Relaxed structures: V2O5

In V2O5, one O atom in 20 (1-fold site) was replaced by P, As or Se. All runs used one cell of 28 atoms, in which the atoms and the lattice relaxed.

V2O5 (Pmmn), relaxed in r2SCAN:
{"group": "Pmmn", "origin": 2, "cell": {"a": 3.54, "b": 11.525, "c": 4.371}, "sites": [["O", "2a", 0.25, 0.25, 0.0063], ["O", "4e", 0.25, 0.1035, 0.4728], ["O", "4e", 0.25, 0.5686, 0.9947], ["V", "4e", 0.25, 0.1016, 0.113]]}

V2O5 (Pmmn), relaxed in r2SCAN+rVV10:
{"group": "Pmmn", "origin": 2, "cell": {"a": 3.535, "b": 11.563, "c": 4.227}, "sites": [["O", "2a", 0.25, 0.25, 0.0068], ["O", "4e", 0.25, 0.1031, 0.485], ["O", "4e", 0.25, 0.5687, 0.9963], ["V", "4e", 0.25, 0.1018, 0.112]]}

P substituting for O (1-fold site) in V2O5 (Pmmn), 1 in 20, spin-polarized, relaxed in r2SCAN:
28
Lattice="-3.5211 -0.0621 -4.359 3.5211 -0.0621 -4.359 0 -12.166 -0.1481" pbc="T T T"
O 0.214 -10.526 -6.483
O -1.761 -4.56 -6.343
O 0.243 -1.9 -6.316
V -1.761 -8.211 -5.002
V 0.047 -10.59 -4.905
V 0.109 -1.867 -4.743
O -1.761 -10.034 -4.626
O 0.067 -8.352 -4.6
V -1.761 -4.171 -4.553
O -1.761 -2.371 -4.451
O -3.384 -0.066 -4.377
O -0.137 -0.066 -4.377
O 0.217 -3.909 -4.338
O 3.304 -3.909 -4.338
O 1.761 -10.168 -4.247
V 1.761 -8.157 -4.083
O -1.761 -6.433 -4.14
O 1.761 -6.164 -4.126
O 1.761 -1.86 -4.076
V 1.761 -4.543 -3.724
P -1.761 -6.204 -2.6
O -1.761 -4.694 -2.532
O 1.761 -7.966 -2.303
O -0.214 -10.464 -2.124
O -0.243 -1.838 -1.957
V -0.047 -10.528 -0.546
V -0.109 -1.805 -0.384
O -0.067 -8.29 -0.242

P substituting for O (1-fold site) in V2O5 (Pmmn), 1 in 20, spin-polarized, relaxed in PBEsol:
28
Lattice="-3.5853 -0.0723 -4.3139 3.5853 -0.0723 -4.3139 0 -11.6776 -0.1821" pbc="T T T"
O -0.06 -3.92 -8.563
O 0.214 -10.077 -6.513
O -1.793 -4.317 -6.264
O 0.212 -1.878 -6.293
V 0.076 -10.09 -4.931
V -1.793 -7.929 -4.942
V 0.074 -1.845 -4.716
O -1.793 -9.745 -4.633
O 0.037 -8.036 -4.554
V -1.793 -4.029 -4.527
O -1.793 -2.192 -4.436
O 1.793 -9.712 -4.315
O 0.032 -0.118 -4.321
O 3.553 -0.118 -4.321
O 0.06 -3.848 -4.249
V 1.793 -7.686 -4.072
O -1.793 -6.164 -4.072
O 1.793 -5.883 -4.087
O 1.793 -2.173 -4.072
V 1.793 -4.163 -3.713
P -1.793 -5.994 -2.497
O -1.793 -4.48 -2.385
O 1.793 -7.654 -2.302
O -0.214 -10.005 -2.199
O -0.212 -1.805 -1.979
V -0.076 -10.017 -0.617
V -0.074 -1.773 -0.402
O -0.037 -7.964 -0.24

P substituting for O (1-fold site) in V2O5 (Pmmn), 1 in 20, spin-polarized, relaxed in r2SCAN+rVV10:
28
Lattice="-3.5298 -0.0717 -4.2923 3.5298 -0.0717 -4.2923 0 -12.0791 -0.1739" pbc="T T T"
O 0.21 -10.444 -6.441
O 0.246 -1.91 -6.257
O -1.765 -4.554 -6.249
V 0.048 -10.515 -4.86
V -1.765 -8.161 -4.922
V 0.109 -1.877 -4.682
O -1.765 -9.985 -4.579
O 0.06 -8.299 -4.54
V -1.765 -4.158 -4.469
O -1.765 -2.356 -4.398
O 0.194 -3.898 -4.277
O 3.336 -3.898 -4.277
O -3.41 -0.082 -4.312
O -0.12 -0.082 -4.312
O 1.765 -10.102 -4.212
V 1.765 -8.099 -4.056
O -1.765 -6.383 -4.069
O 1.765 -6.117 -4.097
O 1.765 -1.905 -4.011
V 1.765 -4.497 -3.69
P -1.765 -6.18 -2.523
O -1.765 -4.669 -2.44
O 1.765 -7.89 -2.285
O -0.21 -10.372 -2.149
O -0.246 -1.839 -1.964
V -0.048 -10.444 -0.568
V -0.109 -1.805 -0.389
O -0.06 -8.227 -0.247

As substituting for O (1-fold site) in V2O5 (Pmmn), 1 in 20, spin-polarized, relaxed in r2SCAN:
28
Lattice="-3.5233 -0.0701 -4.3682 3.607 -0.0668 -4.4367 -0.0037 -11.65 -0.1778" pbc="T T T"
O 1.636 -4.407 -6.831
O 0.166 -10.191 -6.585
O -1.579 -4.348 -6.374
O 0.16 -1.9 -6.27
V -1.787 -7.739 -5.109
V 0.033 -10.132 -5.013
O 0.075 -8.034 -4.76
O -1.797 -9.615 -4.723
V 0.014 -1.897 -4.706
O 1.79 -5.858 -4.554
O -1.872 -2.35 -4.501
O 1.782 -9.768 -4.416
O -1.744 -6.067 -4.393
V -1.742 -4.326 -4.288
O -0.075 -0.153 -4.319
V 1.75 -7.761 -4.201
O 1.861 -2.183 -4.156
O 0.053 -3.79 -4.122
V 1.804 -4.062 -3.622
O 1.732 -7.513 -2.429
O -0.255 -9.991 -2.245
O -0.248 -1.764 -2.081
As -0.791 -5.276 -1.562
V -0.101 -9.993 -0.672
V -0.076 -1.756 -0.507
O -0.139 -7.956 -0.339
O -0.191 -3.977 -0.33
O 0.025 -0.068 -0.064

As substituting for O (1-fold site) in V2O5 (Pmmn), 1 in 20, spin-polarized, relaxed in PBEsol:
28
Lattice="-3.5601 -0.0488 -4.2872 3.6412 -0.0508 -4.3515 0.0053 -11.5494 -0.1264" pbc="T T T"
O 1.718 -4.323 -6.661
O 0.097 -9.983 -6.478
O -1.698 -4.291 -6.253
O 0.14 -1.918 -6.225
V 0.011 -9.971 -4.893
V -1.797 -7.658 -4.868
V 0.012 -1.859 -4.65
O 3.468 -3.997 -4.588
O -1.813 -9.55 -4.521
O 0.045 -7.932 -4.534
O 1.806 -9.609 -4.359
O 1.829 -5.812 -4.444
O -1.877 -2.285 -4.417
O -1.763 -5.984 -4.288
O -0.035 -0.13 -4.313
V -1.767 -4.208 -4.164
O 0.035 -3.812 -4.072
O 1.854 -2.187 -4.094
V 1.787 -7.731 -4.017
V 1.763 -4.023 -3.59
O 1.774 -7.468 -2.306
O -0.16 -9.873 -2.208
O -0.226 -1.779 -2.07
As -0.729 -5.263 -1.503
V -0.064 -9.876 -0.624
V -0.079 -1.749 -0.486
O -0.103 -7.852 -0.251
O -0.022 -0.066 -0.076

As substituting for O (1-fold site) in V2O5 (Pmmn), 1 in 20, spin-polarized, relaxed in r2SCAN+rVV10:
28
Lattice="-3.5261 -0.0715 -4.3208 3.6003 -0.0658 -4.381 -0.0079 -11.6146 -0.1767" pbc="T T T"
O 1.62 -4.367 -6.726
O 0.152 -10.141 -6.544
O -1.578 -4.358 -6.282
O 0.155 -1.911 -6.23
V 0.023 -10.097 -4.967
V -1.797 -7.714 -5.023
O -1.803 -9.594 -4.66
O 0.064 -8.006 -4.703
V 0.009 -1.898 -4.664
O 1.784 -5.842 -4.496
O -1.873 -2.339 -4.459
O 1.769 -9.74 -4.368
O -1.759 -6.057 -4.294
O -0.08 -0.154 -4.287
V -1.75 -4.307 -4.232
V 1.738 -7.741 -4.147
O 0.046 -3.785 -4.066
O 1.851 -2.176 -4.106
V 1.798 -4.051 -3.575
O 1.721 -7.471 -2.386
O -0.246 -9.957 -2.243
O -0.251 -1.761 -2.082
As -0.79 -5.262 -1.554
V -0.102 -9.963 -0.667
V -0.078 -1.755 -0.507
O -0.142 -7.934 -0.326
O -0.186 -3.964 -0.323
O 0.025 -0.071 -0.06

Se substituting for O (1-fold site) in V2O5 (Pmmn), 1 in 20, relaxed in r2SCAN:
28
Lattice="-3.5285 0.0651 -4.9474 3.5285 0.0651 -4.9474 0 -11.4623 0.1596" pbc="T T T"
Se 1.764 -6.973 -7.312
O 0.088 -1.583 -7.064
O 0.069 -9.78 -6.9
V 0.018 -1.646 -5.5
V 0.009 -9.73 -5.333
O -1.764 -2.042 -5.068
O -1.764 -5.658 -5.036
O -3.483 0.044 -4.954
O -0.045 0.044 -4.954
O -1.764 -9.307 -4.907
O 0.031 -3.591 -4.929
O 3.497 -3.591 -4.929
O 1.764 -1.978 -4.928
O 1.764 -9.378 -4.774
O 0.028 -7.771 -4.802
O 3.501 -7.771 -4.802
O 1.764 -5.668 -4.606
V -1.764 -7.338 -4.467
V -1.764 -3.965 -4.503
V 1.764 -3.923 -4.302
V 1.764 -7.415 -4.216
O -1.764 -4.056 -2.937
O 1.764 -3.818 -2.735
O 1.764 -7.491 -2.644
O -0.088 -1.648 -2.117
O -0.069 -9.845 -1.952
V -0.018 -1.711 -0.552
V -0.009 -9.795 -0.386

Se substituting for O (1-fold site) in V2O5 (Pmmn), 1 in 20, relaxed in PBEsol:
28
Lattice="-3.5306 0.061 -5.1266 3.5306 0.061 -5.1266 0 -11.4107 0.1566" pbc="T T T"
O -0.015 -7.669 -10.123
O 0.051 -1.613 -7.235
O 0.046 -9.729 -7.112
V 0.009 -1.647 -5.666
V 0.006 -9.675 -5.541
O -1.765 -2.021 -5.201
O -1.765 -9.272 -5.094
O -1.765 -5.637 -5.148
O 0.016 -3.569 -5.063
O 3.515 -3.569 -5.063
O 1.765 -1.987 -5.12
O -3.508 0.051 -5.149
O -0.023 0.051 -5.149
O 1.765 -9.312 -5.012
O 0.015 -7.73 -4.996
O 1.765 -5.631 -4.893
V -1.765 -7.324 -4.612
V -1.765 -3.946 -4.619
V 1.765 -7.362 -4.456
V 1.765 -3.907 -4.489
O -1.765 -4.06 -3.049
O 1.765 -7.398 -2.881
O 1.765 -3.862 -2.917
Se -1.765 -7.088 -2.493
O -0.051 -1.674 -2.109
O -0.046 -9.79 -1.986
V -0.009 -1.708 -0.539
V -0.006 -9.736 -0.414

Se substituting for O (1-fold site) in V2O5 (Pmmn), 1 in 20, relaxed in r2SCAN+rVV10:
28
Lattice="-3.5052 0.0537 -4.6198 3.5052 0.0537 -4.6198 0 -11.5497 0.1217" pbc="T T T"
Se 1.753 -6.949 -6.803
O 0.109 -1.601 -6.721
O 0.113 -9.853 -6.575
V 0.023 -1.662 -5.154
V 0.016 -9.827 -5.005
O -1.753 -5.699 -4.817
O -1.753 -2.067 -4.73
O -1.753 -9.39 -4.608
O 0.05 -3.637 -4.648
O 1.753 -1.99 -4.562
O -3.448 0.029 -4.626
O -0.057 0.029 -4.626
O 0.045 -7.852 -4.507
O 3.46 -7.852 -4.507
O 1.753 -9.483 -4.409
V -1.753 -7.388 -4.268
V -1.753 -4.018 -4.269
O 1.753 -5.733 -4.186
V 1.753 -3.972 -3.982
V 1.753 -7.498 -3.875
O -1.753 -4.155 -2.701
O 1.753 -3.817 -2.413
O 1.753 -7.622 -2.297
O -0.109 -1.654 -2.101
O -0.113 -9.907 -1.955
V -0.023 -1.716 -0.534
V -0.016 -9.88 -0.386
O -0.05 -3.691 -0.028
